Relaxed structures from a DFT study of La on Al's site in AlSb (F-43m)

They can include metastable forms and reference structures, such as a clean host or a free molecule. Learned potentials proposed many of the starting structures, and made any amorphous part.

A periodic cell (Al26LaSb27), relaxed in r2SCAN+rVV10:
54
Lattice="9.2372 0 -9.2372 0 9.2372 -9.2372 9.2372 9.2372 0" pbc="T T T"
Al 15.308 15.318 -18.282
Sb 10.427 10.464 -17.286
Sb 13.708 13.715 -16.943
Sb 16.78 16.775 -16.559
Al 12.145 9.283 -15.568
Al 9.24 12.147 -15.563
Al 15.383 12.325 -15.397
Al 9.299 6.114 -15.253
Al 6.115 9.298 -15.266
Sb 13.725 10.79 -13.988
Sb 10.768 13.72 -14
Sb 13.847 16.915 -13.863
Sb 10.827 7.739 -13.804
Sb 7.726 10.827 -13.794
Sb 16.92 13.844 -13.843
Al 3.209 9.298 -12.356
Al 15.328 9.452 -12.383
Al 9.434 15.323 -12.397
Al 9.298 3.2 -12.34
Al 6.171 6.171 -12.304
Al 12.406 6.239 -12.251
Al 9.255 9.254 -12.281
Al 12.314 12.325 -12.33
Al 6.229 12.415 -12.247
Sb 16.822 11.116 -10.887
Sb 11.151 16.782 -10.919
Sb 7.71 7.709 -10.764
Sb 13.868 13.845 -10.792
Sb 10.832 4.684 -10.75
Sb 13.962 7.785 -10.693
Sb 4.684 10.827 -10.747
Sb 10.802 10.802 -10.748
Sb 7.785 13.966 -10.688
Al 6.131 3.202 -9.174
Al 3.223 6.112 -9.172
Al 9.257 6.189 -9.218
Al 6.196 9.254 -9.217
Al 12.355 9.3 -9.176
Al 2.91 12.143 -9.237
Al 9.301 12.349 -9.175
Sb 10.797 7.735 -7.678
Sb 7.73 10.804 -7.671
Sb 7.725 4.684 -7.642
Sb 4.672 7.739 -7.645
Sb 13.896 10.836 -7.64
Sb 10.829 13.905 -7.644
Al 12.306 6.138 -6.168
Al 3.134 3.14 -6.099
Al 6.226 6.239 -6.067
Al 9.3 9.299 -6.119
Sb 4.679 4.688 -4.558
Sb 10.832 10.833 -4.573
Sb 7.782 7.785 -4.51
La 8.396 8.342 -0.836

A periodic cell (Al26LaSb27, charge +2), relaxed in r2SCAN+rVV10:
54
Lattice="9.2372 0 -9.2372 0 9.2372 -9.2372 9.2372 9.2372 0" pbc="T T T"
Sb 10.609 10.525 -17.104
Sb 13.74 13.698 -16.945
Sb 16.289 16.774 -16.309
Al 12.279 9.287 -15.433
Al 15.373 12.298 -15.377
Al 9.137 6.182 -15.18
Sb 10.763 13.702 -13.971
Sb 13.85 10.747 -13.86
Sb 13.853 16.76 -13.871
Sb 10.762 7.769 -13.819
Sb 16.938 13.706 -13.75
Sb 7.709 10.912 -13.725
Al 12.274 6.19 -12.292
Al 9.216 9.264 -12.263
Al 15.417 9.279 -12.291
Al 12.33 12.299 -12.341
Al 6.233 6.08 -12.241
Sb 11.394 16.785 -11.416
Sb 10.77 4.583 -10.788
Sb 7.716 7.687 -10.755
Sb 13.804 7.761 -10.773
Sb 4.754 10.914 -10.76
Sb 10.746 10.854 -10.766
Sb 13.953 13.712 -10.778
Sb 7.773 14.135 -10.7
Sb 17.078 10.533 -10.628
Al 3.289 6.187 -9.335
Al 6.214 9.266 -9.252
La 9.212 17.173 -9.253
Al 9.227 6.093 -9.245
Al 15.164 6.168 -9.153
Al 12.242 9.26 -9.237
Al 15.504 12.185 -9.243
Al 9.228 12.414 -9.245
Sb 10.674 14.152 -7.798
Sb 7.685 4.584 -7.701
Sb 10.741 7.68 -7.733
Sb 4.658 7.77 -7.71
Sb 7.714 10.854 -7.721
Sb 13.701 10.915 -7.737
Al 9.225 2.941 -6.288
Al 3.005 3.331 -6.231
Al 12.229 6.074 -6.245
Al 6.183 6.191 -6.196
Al 9.243 9.259 -6.225
Al 5.922 0.41 -5.948
Sb 10.749 10.909 -4.766
Sb 7.702 7.762 -4.665
Sb 4.601 4.74 -4.635
Al 3.306 0.402 -3.315
Al 9.323 6.171 -3.305
Al 6.2 3.333 -3.037
Al 9.236 12.177 -2.966
Al 2.949 2.941 -0.012

A periodic cell (Al26LaSb27, charge -2), relaxed in r2SCAN+rVV10:
54
Lattice="9.2372 0 -9.2372 0 9.2372 -9.2372 9.2372 9.2372 0" pbc="T T T"
Al 12.157 12.142 -18.434
Al 15.212 15.405 -18.259
Sb 10.45 10.467 -17.264
Sb 13.764 13.684 -16.938
Sb 16.892 16.921 -16.736
Al 9.271 12.14 -15.565
Al 12.174 9.354 -15.542
Al 12.334 15.319 -15.4
Al 9.242 6.177 -15.325
Al 6.122 9.244 -15.325
Sb 10.806 13.663 -13.978
Sb 13.809 10.744 -13.914
Sb 16.944 13.859 -13.858
Sb 13.842 16.908 -13.867
Sb 10.814 7.744 -13.846
Sb 7.702 10.813 -13.829
Al 9.49 15.336 -12.485
Al 9.264 3.167 -12.313
Al 6.168 6.159 -12.308
Al 12.355 6.247 -12.256
Al 3.145 9.238 -12.337
Al 9.25 9.256 -12.301
Al 15.395 9.439 -12.275
Al 12.351 12.272 -12.303
Al 6.221 12.4 -12.254
Sb 10.836 4.652 -10.762
Sb 7.717 7.699 -10.759
Sb 4.65 10.813 -10.768
Sb 13.848 13.864 -10.776
Sb 10.95 16.906 -10.819
Sb 13.798 7.802 -10.662
Sb 10.794 10.781 -10.724
Sb 17.011 11.059 -10.703
Sb 7.778 13.964 -10.72
Al 6.146 3.165 -9.217
Al 9.26 6.148 -9.212
Al 3.144 6.174 -9.23
Al 6.179 9.256 -9.222
Al 9.281 12.357 -9.204
Al 12.325 9.278 -9.125
Sb 4.633 7.744 -7.659
Sb 10.81 7.685 -7.656
Sb 7.756 10.782 -7.678
Sb 10.811 13.916 -7.658
Sb 7.704 4.651 -7.643
Sb 13.882 10.849 -7.638
Al 3.129 3.158 -6.097
Al 6.223 6.253 -6.106
Al 9.336 9.261 -6.134
Al 6.177 12.284 -6.133
Sb 4.676 4.723 -4.555
Sb 7.833 7.766 -4.62
Sb 10.828 10.838 -4.581
La 7.96 8.035 -1.259

A periodic cell (Al26LaSb27, charge -2, atomic moments summing to 0.7 μB), relaxed in r2SCAN+rVV10:
54
Lattice="9.2372 0 -9.2372 0 9.2372 -9.2372 9.2372 9.2372 0" pbc="T T T"
Al 12.159 12.15 -18.422
Al 15.32 15.342 -18.294
Sb 10.442 10.468 -17.271
Sb 13.746 13.732 -16.944
Sb 16.884 16.905 -16.703
Al 12.16 9.34 -15.554
Al 9.29 12.151 -15.553
Al 15.388 12.309 -15.388
Al 12.314 15.359 -15.392
Al 9.242 6.154 -15.318
Al 6.142 9.249 -15.312
Sb 10.761 13.735 -13.959
Sb 13.774 10.761 -13.937
Sb 13.847 16.918 -13.861
Sb 10.813 7.734 -13.845
Sb 7.711 10.823 -13.83
Sb 16.936 13.845 -13.849
Al 9.423 15.353 -12.382
Al 9.265 3.163 -12.308
Al 6.166 6.159 -12.307
Al 12.369 6.243 -12.257
Al 3.167 9.253 -12.325
Al 9.251 9.257 -12.305
Al 15.391 9.462 -12.322
Al 12.322 12.31 -12.326
Al 6.212 12.381 -12.263
Sb 10.835 4.657 -10.755
Sb 7.711 7.705 -10.763
Sb 4.651 10.825 -10.759
Sb 13.858 13.846 -10.777
Sb 11.007 16.921 -10.815
Sb 13.867 7.795 -10.696
Sb 10.796 10.794 -10.741
Sb 16.976 11.02 -10.736
Sb 7.763 13.861 -10.706
Al 6.162 3.161 -9.212
Al 3.155 6.158 -9.231
Al 9.258 6.165 -9.215
Al 6.176 9.258 -9.219
Al 12.338 9.277 -9.175
Al 9.289 12.342 -9.187
Sb 4.633 7.735 -7.66
Sb 10.803 7.715 -7.671
Sb 7.74 10.794 -7.673
Sb 10.818 13.907 -7.657
Sb 7.717 4.655 -7.641
Sb 13.893 10.827 -7.65
Al 3.128 3.138 -6.109
Al 6.217 6.241 -6.105
Al 9.306 9.277 -6.13
Sb 4.673 4.696 -4.564
Sb 7.776 7.796 -4.608
Sb 10.829 10.829 -4.576
La 8.019 8.013 -1.215

A periodic cell (Al26LaSb27, charge -4), relaxed in r2SCAN+rVV10:
54
Lattice="9.2372 0 -9.2372 0 9.2372 -9.2372 9.2372 9.2372 0" pbc="T T T"
Sb 14.149 13.98 -17.157
Sb 17.186 17.265 -16.931
Sb 11.58 12.265 -16.182
Al 11.924 9.364 -15.801
Al 12.154 14.881 -15.544
Al 9.181 6.221 -15.402
Al 15.332 18.328 -15.365
Al 9.054 12.126 -15.24
Sb 13.674 10.692 -14.046
Sb 13.689 16.682 -14.015
Sb 10.803 7.717 -13.87
Sb 16.902 13.814 -13.937
Sb 7.53 10.649 -13.695
Sb 10.51 13.907 -13.618
Al 12.223 12.255 -12.393
Al 15.321 15.314 -12.384
Al 12.334 18.316 -12.366
Al 12.28 6.145 -12.324
Al 9.204 9.115 -12.272
Al 6.182 12.357 -12.247
Al 9.281 15.584 -12.042
Sb 4.741 10.637 -10.897
Sb 16.784 10.678 -10.921
Sb 10.779 4.502 -10.833
Sb 7.696 7.504 -10.77
Sb 13.893 7.646 -10.778
Sb 10.766 10.685 -10.752
Sb 13.767 13.8 -10.819
Sb 7.753 13.888 -10.702
Sb 10.771 17.196 -10.549
Al 3.33 12.282 -9.427
Al 3.084 6.202 -9.284
Al 15.342 12.246 -9.334
Al 9.257 5.97 -9.206
Al 6.202 9.106 -9.246
Al 12.316 9.13 -9.215
Al 9.271 12.279 -9.202
Al 6.47 15.642 -9.184
La 9.862 1.388 -8.679
Sb 7.651 4.482 -7.69
Sb 10.789 7.541 -7.681
Sb 4.612 7.693 -7.654
Sb 7.727 10.686 -7.7
Sb 13.839 10.723 -7.684
Sb 10.78 13.894 -7.686
Al 6.164 6.123 -6.186
Al 9.259 9.126 -6.151
Al 6.096 12.261 -6.242
Al 12.304 12.296 -6.159
Sb 4.62 4.601 -4.604
Sb 7.694 7.643 -4.576
Sb 10.786 10.717 -4.62
Al 5.999 9.227 -3.237
Al 9.135 12.244 -3.127

A periodic cell (Al26LaSb27, charge -4, atomic moments summing to 0.6 μB), relaxed in r2SCAN+rVV10:
54
Lattice="9.2372 0 -9.2372 0 9.2372 -9.2372 9.2372 9.2372 0" pbc="T T T"
Sb 14.179 14.038 -17.089
Sb 17.186 17.245 -16.915
Sb 11.603 12.24 -16.163
Al 11.911 9.342 -15.792
Al 12.162 14.937 -15.529
Al 18.422 15.431 -15.39
Al 15.35 18.35 -15.371
Al 9.113 12.326 -15.225
Sb 13.678 10.659 -14.028
Sb 13.713 16.718 -13.997
Sb 10.806 7.695 -13.864
Sb 16.904 13.795 -13.91
Sb 7.617 10.69 -13.772
Sb 10.576 13.953 -13.577
Al 12.251 12.235 -12.378
Al 15.32 15.315 -12.383
Al 12.334 18.343 -12.357
Al 9.223 9.13 -12.292
Al 6.194 12.32 -12.261
Al 9.255 15.599 -12.05
Sb 16.804 10.585 -10.903
Sb 10.734 4.496 -10.84
Sb 7.661 7.566 -10.794
Sb 13.864 7.621 -10.79
Sb 4.68 10.691 -10.836
Sb 13.791 13.789 -10.809
Sb 10.764 10.694 -10.749
Sb 7.742 13.879 -10.715
Sb 10.787 17.178 -10.566
Al 15.343 12.177 -9.356
Al 9.213 6.014 -9.25
Al 3.095 6.187 -9.281
Al 6.17 9.136 -9.227
Al 12.304 9.119 -9.225
Al 9.269 12.295 -9.203
Al 6.468 15.659 -9.208
La 9.88 1.267 -8.688
Sb 7.636 4.476 -7.741
Sb 10.764 7.535 -7.699
Sb 7.721 10.705 -7.7
Sb 13.83 10.703 -7.689
Sb 10.791 13.881 -7.68
Sb 4.6 7.696 -7.648
Al 6.136 6.087 -6.217
Al 9.239 9.119 -6.163
Al 6.091 12.244 -6.214
Al 12.301 12.286 -6.166
Sb 4.626 4.566 -4.606
Sb 7.674 7.616 -4.609
Sb 10.776 10.699 -4.633
Al 5.992 9.191 -3.238
Al 3.027 6.098 -3.103
Al 9.118 12.176 -3.119
Al 3.346 3.218 -0.141

A periodic cell (Al26LaSb27, charge -3, atomic moments summing to 0.3 μB), relaxed in r2SCAN+rVV10:
54
Lattice="9.2372 0 -9.2372 0 9.2372 -9.2372 9.2372 9.2372 0" pbc="T T T"
Sb 14.167 14.005 -17.101
Sb 17.178 17.221 -16.947
Sb 11.556 12.248 -16.171
Al 11.939 9.32 -15.785
Al 12.168 14.931 -15.531
Al 18.422 15.444 -15.4
Al 15.358 18.335 -15.386
Al 9.094 12.358 -15.178
Sb 13.674 10.665 -14.043
Sb 13.709 16.733 -14
Sb 10.805 7.689 -13.864
Sb 16.91 13.803 -13.923
Sb 7.615 10.671 -13.774
Sb 10.588 13.971 -13.562
Al 12.254 12.239 -12.377
Al 15.318 15.314 -12.392
Al 9.227 9.125 -12.286
Al 6.198 12.308 -12.263
Al 12.323 18.328 -12.343
Al 9.259 15.61 -12.035
Sb 16.794 10.619 -10.913
Sb 10.746 4.49 -10.84
Sb 7.668 7.55 -10.799
Sb 13.873 7.633 -10.789
Sb 4.69 10.669 -10.843
Sb 10.769 10.694 -10.753
Sb 13.784 13.795 -10.808
Sb 7.743 13.886 -10.72
Sb 10.765 17.19 -10.538
Al 15.342 12.202 -9.353
Al 3.334 12.41 -9.38
Al 12.319 15.432 -9.284
Al 9.228 6.01 -9.246
Al 6.186 9.124 -9.234
Al 12.305 9.122 -9.223
Al 9.265 12.287 -9.208
Al 6.448 15.637 -9.214
La 9.822 1.299 -8.681
Sb 7.638 4.486 -7.734
Sb 10.775 7.536 -7.695
Sb 4.615 7.676 -7.66
Sb 7.725 10.695 -7.698
Sb 13.84 10.704 -7.696
Sb 10.78 13.888 -7.689
Al 6.151 6.099 -6.187
Al 9.251 9.12 -6.162
Al 6.105 12.244 -6.216
Al 12.294 12.272 -6.172
Sb 4.623 4.561 -4.612
Sb 7.687 7.627 -4.595
Sb 10.776 10.699 -4.622
Al 5.998 9.2 -3.241
Al 3.047 6.109 -3.096
Al 9.119 12.201 -3.129

A periodic cell (Al26LaSb27, charge -3, atomic moments summing to 0.9 μB), relaxed in r2SCAN+rVV10:
54
Lattice="9.2372 0 -9.2372 0 9.2372 -9.2372 9.2372 9.2372 0" pbc="T T T"
La 10.087 9.742 -17.686
Sb 13.847 13.853 -17.095
Sb 16.919 16.987 -16.972
Sb 11.71 11.591 -16.027
Al 15.294 12.298 -15.432
Al 18.383 15.416 -15.422
Sb 7.631 10.727 -13.865
Sb 10.611 13.83 -13.888
Sb 16.888 13.816 -13.892
Sb 13.783 16.853 -13.933
Sb 10.725 7.671 -13.838
Sb 13.954 10.681 -13.75
Al 12.267 12.295 -12.416
Al 15.345 15.355 -12.363
Al 12.294 6.176 -12.311
Al 9.198 9.22 -12.319
Al 18.41 12.309 -12.295
Al 15.544 9.306 -12.164
Sb 4.608 10.721 -10.854
Sb 10.767 4.631 -10.801
Sb 7.657 7.659 -10.81
Sb 13.87 7.727 -10.794
Sb 10.748 10.782 -10.799
Sb 13.811 13.813 -10.826
Sb 7.655 13.874 -10.811
Sb 10.727 16.951 -10.834
Sb 17.097 10.761 -10.603
Al 9.21 6.144 -9.258
Al 6.143 9.218 -9.272
Al 12.303 9.242 -9.252
Al 9.201 12.333 -9.265
Al 15.404 12.313 -9.297
Al 12.274 15.41 -9.336
Al 15.422 6.206 -9.237
Sb 4.615 7.667 -7.753
Sb 7.672 4.623 -7.702
Sb 10.753 7.691 -7.715
Sb 7.662 10.781 -7.721
Sb 13.84 10.797 -7.709
Sb 10.738 13.899 -7.729
Al 9.149 2.903 -6.29
Al 12.251 6.03 -6.221
Al 6.149 6.171 -6.189
Al 9.212 9.24 -6.167
Al 15.342 9.171 -6.18
Al 12.28 12.344 -6.186
Al 3.131 9.115 -6.096
Sb 4.6 4.639 -4.631
Sb 7.663 7.723 -4.608
Sb 10.756 10.794 -4.628
Al 6.13 3.048 -3.108
Al 9.216 6.175 -3.085
Al 12.289 9.162 -3.139
Al 2.985 2.941 -0.102

A periodic cell (Al26LaSb27, charge -1, atomic moments summing to 0.4 μB), relaxed in r2SCAN+rVV10:
54
Lattice="9.2372 0 -9.2372 0 9.2372 -9.2372 9.2372 9.2372 0" pbc="T T T"
Al 12.139 12.128 -18.442
Al 15.277 15.337 -18.258
Sb 10.423 10.439 -17.289
Sb 13.727 13.687 -16.934
Sb 16.845 16.844 -16.658
Al 12.157 9.331 -15.556
Al 9.27 12.13 -15.572
Al 12.314 15.344 -15.399
Al 9.278 6.15 -15.29
Al 6.125 9.263 -15.301
Sb 10.78 13.688 -13.985
Sb 13.785 10.738 -13.932
Sb 16.932 13.854 -13.862
Sb 13.843 16.912 -13.866
Sb 10.829 7.744 -13.822
Sb 7.719 10.816 -13.817
Al 9.457 15.33 -12.426
Al 9.295 3.208 -12.334
Al 6.168 6.16 -12.308
Al 3.17 9.259 -12.342
Al 9.256 9.253 -12.289
Al 15.41 9.449 -12.3
Al 12.339 12.292 -12.324
Al 6.219 12.392 -12.254
Al 12.391 6.249 -12.245
Sb 11.042 16.848 -10.855
Sb 7.713 7.7 -10.762
Sb 4.659 10.814 -10.753
Sb 16.913 11.149 -10.802
Sb 13.849 13.856 -10.782
Sb 10.847 4.672 -10.749
Sb 13.908 7.788 -10.672
Sb 10.8 10.796 -10.736
Sb 7.763 13.963 -10.709
Al 6.138 3.207 -9.182
Al 3.183 6.149 -9.195
Al 9.26 6.169 -9.214
Al 6.187 9.252 -9.217
Al 12.344 9.281 -9.157
Al 9.288 12.361 -9.188
Sb 10.805 7.712 -7.67
Sb 7.742 10.794 -7.675
Sb 7.725 4.67 -7.628
Sb 4.653 7.744 -7.644
Sb 13.894 10.837 -7.644
Sb 10.826 13.908 -7.647
Al 3.136 3.14 -6.097
Al 6.231 6.249 -6.08
Al 9.318 9.278 -6.129
Al 6.155 12.294 -6.14
Sb 4.68 4.702 -4.555
Sb 7.807 7.783 -4.559
Sb 10.83 10.833 -4.575
La 8.144 8.224 -1.08

A periodic cell (Al26LaSb27, charge +1, atomic moments summing to 0.5 μB), relaxed in r2SCAN+rVV10:
54
Lattice="9.2372 0 -9.2372 0 9.2372 -9.2372 9.2372 9.2372 0" pbc="T T T"
Sb 10.625 10.575 -17.089
Sb 13.728 13.744 -16.928
Sb 16.376 16.625 -16.377
Al 12.28 9.288 -15.435
Al 15.375 12.321 -15.386
Al 9.197 6.128 -15.222
Sb 10.783 13.749 -13.982
Sb 13.845 10.768 -13.866
Sb 13.841 16.965 -13.872
Sb 10.767 7.753 -13.833
Sb 7.716 10.888 -13.793
Sb 16.914 13.762 -13.755
Al 6.162 6.172 -12.312
Al 12.288 6.192 -12.292
Al 9.215 9.271 -12.294
Al 15.411 9.293 -12.297
Al 12.324 12.322 -12.338
Al 18.45 12.244 -12.224
Sb 11.323 16.641 -11.319
Sb 10.765 4.615 -10.776
Sb 7.694 7.714 -10.78
Sb 13.832 7.749 -10.767
Sb 10.76 10.831 -10.779
Sb 4.687 10.889 -10.756
Sb 13.953 13.764 -10.798
Sb 17.042 10.629 -10.661
Sb 7.747 14.027 -10.727
Al 6.246 3.012 -9.26
Al 3.251 6.131 -9.275
Al 9.224 6.152 -9.25
Al 6.183 9.271 -9.255
La 9.158 17.353 -9.3
Al 12.194 2.982 -9.228
Al 15.207 6.111 -9.194
Al 12.277 9.271 -9.232
Al 9.235 12.371 -9.24
Sb 10.716 14.034 -7.758
Sb 7.699 4.616 -7.708
Sb 10.755 7.71 -7.72
Sb 4.646 7.752 -7.705
Sb 7.701 10.832 -7.712
Sb 13.771 10.895 -7.737
Al 9.249 2.984 -6.28
Al 3.043 3.244 -6.192
Al 6.187 6.193 -6.181
Al 12.287 6.167 -6.188
Al 9.246 9.271 -6.194
Al 6.029 0.277 -6.053
Sb 10.741 10.892 -4.698
Sb 4.612 4.718 -4.625
Sb 7.71 7.753 -4.636
Al 9.286 6.116 -3.262
Al 3.191 0.275 -3.207
Al 6.178 3.241 -3.061

A periodic cell (Al63LaSb64, charge +2), relaxed in r2SCAN+rVV10:
128
Lattice="-12.3163 0 12.3163 0 12.3163 12.3163 -12.3163 12.3163 0" pbc="T T T"
Al -6.08 6.075 0.018
Al -12.293 15.278 2.995
Al -6.215 3.158 3.094
Al -3.061 6.127 3.064
Al -9.252 6.29 3.066
Al -3.298 0.256 3.294
Al -12.374 9.213 3.26
Sb -4.63 4.648 4.629
Sb -7.69 7.765 4.626
Sb -10.779 10.809 4.655
Sb -13.847 13.924 4.706
Al -9.219 3.153 6.104
Al -0.016 6.069 6.081
Al -9.237 15.352 6.146
Al -6.155 0.069 6.155
Al -3.094 3.156 6.214
Al -12.296 6.07 6.239
Al -6.159 6.202 6.159
Al -15.38 9.193 6.218
Al -9.257 9.24 6.193
Al -12.334 12.318 6.206
Al -6.156 12.272 6.162
Sb -7.685 4.646 7.688
Sb -10.781 7.675 7.721
Sb -4.626 7.764 7.691
Sb -13.854 10.757 7.727
Sb -7.722 10.785 7.723
Sb -16.916 13.863 7.714
Sb -10.79 13.871 7.722
Sb -13.863 16.999 7.755
Al -9.013 0.25 9.015
Al -6.101 3.153 9.222
Al -6.144 15.352 9.239
Al -9.217 18.429 9.219
Al -9.253 6.125 9.256
Al -3.064 6.29 9.253
Al -18.414 9.195 9.252
Al -12.317 9.208 9.263
Al -6.193 9.239 9.258
Al -15.381 12.314 9.252
Al -9.26 12.324 9.26
Al -12.327 15.417 9.253
Sb -10.781 4.553 10.784
Sb -13.847 7.654 10.785
Sb -7.718 7.673 10.785
Sb -16.906 10.758 10.779
Sb -10.784 10.764 10.787
Sb -4.654 10.807 10.779
Sb -19.925 13.923 10.786
Sb -13.846 13.862 10.786
Sb -7.721 13.871 10.79
Sb -16.877 16.996 10.77
Sb -10.788 16.966 10.788
Sb -13.8 20.182 10.833
Al -12.315 6.1 12.317
Al -6.236 6.066 12.3
Al -21.376 9.216 12.26
Al -15.37 9.209 12.316
Al -9.26 9.207 12.319
Al -18.426 12.319 12.3
Al -12.313 12.31 12.32
Al -6.205 12.318 12.333
Al -21.637 15.276 12.339
Al -2.997 15.283 12.295
Al -15.378 15.416 12.307
Al -9.253 15.418 12.327
Al -12.316 18.524 12.318
La -12.314 23.401 12.312
Al -3.26 9.21 12.376
Sb -23.228 13.626 13.721
Sb -10.784 7.654 13.849
Sb -13.846 10.764 13.849
Sb -16.91 13.87 13.844
Sb -4.709 13.928 13.845
Sb -20.07 16.827 13.847
Sb -13.842 16.965 13.846
Sb -10.832 20.181 13.802
Sb -13.85 4.555 13.852
Sb -16.913 7.676 13.851
Sb -19.977 10.808 13.856
Sb -7.723 10.755 13.855
Sb -10.781 13.864 13.851
Sb -7.755 17.001 13.861
Sb -17.032 19.893 13.884
Sb -14.432 22.856 14.431
Al -18.439 9.241 15.378
Al -12.314 9.208 15.373
Al -6.216 9.191 15.382
Al -21.582 12.34 15.366
Al -15.372 12.324 15.375
Al -9.249 12.311 15.383
Al -18.487 15.351 15.398
Al -12.304 15.417 15.382
Al -21.575 18.408 15.373
Al -15.413 18.428 15.417
Sb -13.848 7.675 16.917
Sb -16.909 10.786 16.914
Sb -10.777 10.756 16.909
Sb -20.012 13.805 16.939
Sb -13.841 13.87 16.913
Sb -7.713 13.864 16.916
Sb -23.103 16.83 16.879
Sb -16.942 16.876 16.946
Sb -10.768 16.998 16.881
Sb -20.028 19.936 16.921
Sb -13.881 19.896 17.033
Sb -16.993 23.005 16.994
Al -15.375 9.24 18.443
Al -9.249 9.193 18.416
Al -12.298 12.317 18.429
Al -15.393 15.351 18.491
Al -18.473 18.427 18.476
Sb -10.784 13.923 19.927
Sb -23.065 19.896 19.918
Sb -19.946 23.006 19.948
Sb -13.852 10.808 19.981
Sb -16.933 13.806 20.017
Sb -20.004 16.878 20.007
Sb -16.919 19.938 20.03
Sb -13.843 16.831 20.07
Al -12.255 9.213 21.375
Al -15.363 12.339 21.588
Al -12.336 15.278 21.638
Al -15.371 18.408 21.577
Sb -22.518 22.86 22.52
Sb -16.881 16.834 23.104
Sb -19.92 19.901 23.067
Sb -13.721 13.633 23.231

A periodic cell (Al63LaSb64, charge +1, atomic moments summing to 0.5 μB), relaxed in r2SCAN+rVV10:
128
Lattice="-12.3163 0 12.3163 0 12.3163 12.3163 -12.3163 12.3163 0" pbc="T T T"
Al -6.088 6.093 0.009
Al -6.19 3.134 3.088
Al -9.241 6.245 3.076
Al -3.242 0.172 3.238
Al -12.338 9.183 3.232
Sb -4.62 4.643 4.625
Sb -7.687 7.742 4.628
Sb -10.773 10.8 4.641
Sb -13.843 13.905 4.666
Al -9.226 3.131 6.127
Al -0.005 6.081 6.084
Al -9.233 15.372 6.146
Al -6.157 0.056 6.156
Al -3.084 3.13 6.191
Al -12.306 6.089 6.229
Al -6.154 6.185 6.162
Al -15.394 9.231 6.183
Al -9.247 9.238 6.183
Al -12.329 12.319 6.185
Al -6.158 12.286 6.158
Sb -7.689 4.642 7.695
Sb -10.782 7.686 7.715
Sb -4.619 7.742 7.696
Sb -13.858 10.774 7.713
Sb -7.709 10.78 7.72
Sb -16.925 13.876 7.705
Sb -10.785 13.871 7.709
Sb -13.859 16.982 7.731
Al -9.071 0.167 9.07
Al -6.122 3.13 9.231
Al -3.067 6.246 9.248
Al -18.448 9.232 9.236
Al -15.391 12.325 9.24
Al -12.323 15.413 9.244
Al -6.147 15.373 9.234
Al -9.221 18.449 9.228
Al -9.244 6.145 9.251
Al -12.319 9.229 9.25
Al -6.171 9.24 9.257
Al -9.248 12.328 9.25
Sb -10.779 4.589 10.784
Sb -13.851 7.681 10.781
Sb -7.708 7.688 10.786
Sb -16.919 10.775 10.774
Sb -10.781 10.778 10.781
Sb -4.625 10.8 10.784
Sb -19.964 13.904 10.786
Sb -13.851 13.867 10.779
Sb -7.708 13.871 10.788
Sb -16.898 16.981 10.773
Sb -10.78 16.954 10.783
Sb -13.809 20.122 10.821
Al -12.316 6.133 12.316
Al -6.233 6.077 12.307
Al -21.402 9.186 12.292
Al -15.382 9.23 12.313
Al -9.25 9.229 12.319
Al -18.447 12.32 12.303
Al -12.314 12.322 12.318
Al -6.182 12.32 12.331
Al -21.622 15.315 12.337
Al -15.386 15.411 12.31
Al -9.241 15.414 12.326
Al -12.311 18.494 12.321
La -12.385 23.617 12.264
Al -3.23 9.173 12.359
Sb -23.203 13.693 13.744
Sb -16.922 13.869 13.847
Sb -4.668 13.91 13.843
Sb -10.811 20.117 13.821
Sb -13.848 4.59 13.853
Sb -16.916 7.687 13.85
Sb -10.78 7.68 13.851
Sb -19.99 10.8 13.859
Sb -13.85 10.778 13.852
Sb -7.712 10.773 13.858
Sb -10.776 13.868 13.855
Sb -20.068 16.859 13.855
Sb -13.848 16.953 13.853
Sb -7.728 16.985 13.861
Sb -17.032 19.908 13.878
Sb -14.37 22.775 14.383
Al -24.609 15.317 15.325
Al -15.381 6.146 15.388
Al -18.448 9.24 15.386
Al -12.312 9.229 15.383
Al -6.186 9.227 15.394
Al -21.581 12.343 15.366
Al -15.38 12.328 15.386
Al -9.239 12.325 15.393
Al -18.485 15.371 15.398
Al -12.304 15.413 15.391
Al -21.564 18.445 15.383
Al -15.404 18.447 15.411
Sb -13.845 7.689 16.924
Sb -16.912 10.781 16.924
Sb -10.773 10.774 16.92
Sb -20.013 13.82 16.935
Sb -13.842 13.871 16.926
Sb -7.706 13.878 16.925
Sb -23.092 16.862 16.881
Sb -16.942 16.906 16.942
Sb -10.769 16.983 16.905
Sb -20.022 19.984 16.925
Sb -13.871 19.92 17.027
Sb -16.995 23.077 16.992
Al -9.236 9.228 18.444
Al -15.373 9.241 18.463
Al -12.3 12.32 18.452
Al -15.397 15.373 18.485
Al -18.475 18.459 18.473
Sb -23.068 19.913 19.918
Sb -19.951 23.076 19.947
Sb -13.846 10.801 20.009
Sb -16.937 13.823 20.011
Sb -10.786 13.907 19.966
Sb -20.007 16.907 20.007
Sb -16.931 19.991 20.017
Sb -13.858 16.876 20.056
Al -12.267 9.179 21.405
Al -15.368 12.353 21.581
Al -12.334 15.344 21.605
Al -15.387 18.456 21.559
Sb -22.576 22.793 22.593
Sb -16.894 16.88 23.087
Sb -19.922 19.924 23.076
Sb -13.771 13.755 23.181
Al -15.347 15.348 24.613
